Relaxed structures: Sr2HfRuO6

Biaxial strain was applied to Sr2HfRuO6 in the (100) plane. Positive strain is tensile. The atoms and the rest of the lattice relaxed, so that the only stress is the imposed one.

Sr2HfRuO6 (I4/m), -2% biaxial strain in the (100) plane, spin-polarized, relaxed in PBE (VASP):
{"group": "C2/m", "cell": {"a": 8.028, "b": 7.969, "c": 5.572, "beta": 133.92}, "sites": [["Hf", "2b", 0, 0.5, 0], ["O", "4g", 0, 0.246, 0], ["O", "4i", 0.211, 0, 0.4937], ["O", "4i", 0.219, 0.5, 0.9274], ["Ru", "2a", 0, 0, 0], ["Sr", "4h", 0, 0.2477, 0.5]]}

Sr2HfRuO6 (I4/m), -1% biaxial strain in the (100) plane, spin-polarized, relaxed in PBE (VASP):
{"group": "C2/m", "cell": {"a": 8.033, "b": 8.05, "c": 5.628, "beta": 134.46}, "sites": [["Hf", "2b", 0, 0.5, 0], ["O", "4g", 0, 0.2461, 0], ["O", "4i", 0.2094, 0, 0.4928], ["O", "4i", 0.2176, 0.5, 0.9257], ["Ru", "2a", 0, 0, 0], ["Sr", "4h", 0, 0.2488, 0.5]]}

Sr2HfRuO6 (I4/m), +1% biaxial strain in the (100) plane, spin-polarized, relaxed in PBE (VASP):
{"group": "C2/m", "cell": {"a": 8.047, "b": 8.213, "c": 5.638, "beta": 134.47}, "sites": [["Hf", "2b", 0, 0.5, 0], ["O", "4g", 0, 0.2464, 0], ["O", "4i", 0.2079, 0, 0.4929], ["O", "4i", 0.2161, 0.5, 0.9228], ["Ru", "2a", 0, 0, 0], ["Sr", "4h", 0, 0.2487, 0.5]]}

Sr2HfRuO6 (I4/m), +2% biaxial strain in the (100) plane, spin-polarized, relaxed in PBE (VASP):
{"group": "C2/m", "cell": {"a": 8.055, "b": 8.294, "c": 5.593, "beta": 133.95}, "sites": [["Hf", "2b", 0, 0.5, 0], ["O", "4g", 0, 0.2465, 0], ["O", "4i", 0.208, 0, 0.494], ["O", "4i", 0.2161, 0.5, 0.9219], ["Ru", "2a", 0, 0, 0], ["Sr", "4h", 0, 0.2473, 0.5]]}

Sr2HfRuO6 (I4/m), +2% biaxial strain in the (100) plane, other dimensions held, spin-polarized, relaxed in PBE (VASP):
{"group": "C2/m", "cell": {"a": 8.121, "b": 8.294, "c": 5.685, "beta": 134.43}, "sites": [["Hf", "2b", 0, 0.5, 0], ["O", "4g", 0, 0.2465, 0], ["O", "4i", 0.2108, 0, 0.4931], ["O", "4i", 0.2189, 0.5, 0.9287], ["Ru", "2a", 0, 0, 0], ["Sr", "4h", 0, 0.2484, 0.5]]}
